Relaxed structures: Zr2TiS3Se3

In a sheet of Zr2TiS3Se3, every Zr atom was replaced by Mo, Sn or Hf. Each began in the structure of Zr2TiS3Se3, and the atoms and the in-plane lattice relaxed within its symmetry.

A sheet of Zr2TiS3Se3, relaxed in PBE (GPAW):
9
Lattice="6.3345 0 0 -3.1672 5.4858 0 0 0 16.0227" pbc="T T F"
S 2.159 0.083 6.513
S 5.183 1.829 6.513
S 2.159 3.575 6.513
Zr 0 0 7.851
Ti 3.167 1.829 7.942
Zr 0 3.657 7.851
Se 4.194 0.05 9.513
Se 1.114 1.829 9.513
Se 4.194 3.607 9.513

A sheet of Mo2TiS3Se3, unstable to distortion according to a learned potential, relaxed in PBE (GPAW):
9
Lattice="5.7254 0 0 -2.8627 4.9584 0 0 0 15.9668" pbc="T T F"
S 1.91 0.002 6.377
S 4.769 1.653 6.377
S 1.91 3.303 6.377
Ti 2.863 1.653 7.837
Mo 0 0 7.886
Mo 0 3.306 7.886
Se 3.799 0.032 9.575
Se 0.991 1.653 9.575
Se 3.799 3.274 9.575

A sheet of Sn2TiS3Se3, relaxed in PBE (GPAW):
9
Lattice="6.454 0 0 -3.227 5.5893 0 0 0 15.998" pbc="T T F"
S 2.157 0.01 6.506
S 5.366 1.863 6.506
S 2.157 3.716 6.506
Ti 3.227 1.863 7.566
Sn 0 0 8.042
Sn 0 3.726 8.042
Se 4.197 0.183 9.478
Se 1.287 1.863 9.478
Se 4.197 3.543 9.478

A sheet of Hf2TiS3Se3, relaxed in PBE (GPAW):
9
Lattice="6.3069 0 0 -3.1534 5.4619 0 0 0 16.0136" pbc="T T F"
S 2.139 0.064 6.506
S 5.182 1.821 6.506
S 2.139 3.577 6.506
Hf 0 0 7.863
Ti 3.153 1.821 7.914
Hf 0 3.641 7.863
Se 4.177 0.048 9.504
Se 1.106 1.821 9.504
Se 4.177 3.593 9.504
